Relaxed structures: Ti3InN4

In Ti3InN4, one N atom in 16 (next to 6 Ti) was replaced by C or O. All runs used one cell of 32 atoms, in which the atoms and the lattice relaxed.

C substituting for N (next to 6 Ti) in Ti3InN4 (Pm-3m), 1 in 16, relaxed in PBEsol (Quantum ESPRESSO):
{"group": "Im-3m", "cell": {"a": 8.676}, "sites": [["C", "2a", 0, 0, 0], ["In", "8c", 0.25, 0.25, 0.25], ["N", "6b", 0, 0, 0.5], ["N", "24h", 0, 0.2506, 0.2506], ["Ti", "12d", 0, 0.25, 0.5], ["Ti", "12e", 0, 0, 0.2454]]}

O substituting for N (next to 6 Ti) in Ti3InN4 (Pm-3m), 1 in 16, relaxed in PBEsol (Quantum ESPRESSO):
{"group": "Im-3m", "cell": {"a": 8.686}, "sites": [["In", "8c", 0.25, 0.25, 0.25], ["N", "6b", 0, 0, 0.5], ["N", "24h", 0, 0.2483, 0.2483], ["O", "2a", 0, 0, 0], ["Ti", "12d", 0, 0.25, 0.5], ["Ti", "12e", 0, 0, 0.2691]]}
